Computed properties of Hf3Ir2RhAl3 (P-62m)

The starting structure is a calculated one from the Open Quantum Materials Database.

The geometry is from r2SCAN (our DFT code, 500 eV cutoff) under symmetry constraints. Single-point runs followed with the hybrid HSE06 (our DFT code). Values from PBEsol (our DFT code) and the machine-learned potential MACE-MPA-0 follow a separate relaxation.

Computing times, on virtual CPUs of a shared AMD EPYC server
Method | k-points | One run
r2SCAN (our DFT code) | 6×6×10 | 90 s on 1 CPU
r2SCAN (VASP) | 6×6×10 | not given
PBEsol (our DFT code) | 6×6×10 | 58 s on 1 CPU
MS-PBEl (VASP) | 6×6×10 | not given
r2SCAN+rVV10 (our DFT code) | 6×6×10 | 66 s on 1 CPU
HSE06 (our DFT code) | 6×6×10 | 94 s on 8 CPUs
HISS (our DFT code) | 6×6×10 | 86 s on 8 CPUs
MACE-MPA-0 | n/a | under 1 s on 1 CPU
One run is the wall time to compute the 9-atom cell from scratch, at fixed geometry with those k-points, plus any analysis of its bands, orbitals and charges, which differs between methods.

HSE06 tends to make a metal's bands too wide and its moments too large, so a GGA is often nearer to measurement. The density of states is a broadened average over interpolated bands, and can be 20% or more from the value at the Fermi level itself.

Hexagonal, P-62m (No. 189), with a = 7.179 Å, c = 3.410 Å
Al 3g (0, 0.7411, 1/2)
Rh 1a (0, 0, 0)
Hf 3f (0, 0.4043, 0)
Ir 2d (1/3, 2/3, 1/2)

Formation energy (eV/atom): r2SCAN gives −0.983, PBEsol gives −0.896, MACE-MPA-0 gives −0.923
Volume per atom (Å³): r2SCAN gives 16.91, PBEsol gives 16.68, MACE-MPA-0 gives 17.05
Bulk modulus (GPa): PBEsol gives 179, MACE-MPA-0 gives 170
Density of states at E_F (states/eV per atom): r2SCAN gives 0.45, HSE06 gives 0.37, PBEsol gives 0.49
Highest phonon at Γ (cm⁻¹): PBEsol gives 334, MACE-MPA-0 gives 309

It has no band gap in r2SCAN. It has none in HSE06 or HISS either.

At 0 K, MACE-MPA-0 finds no imaginary vibration in a supercell of 36 atoms.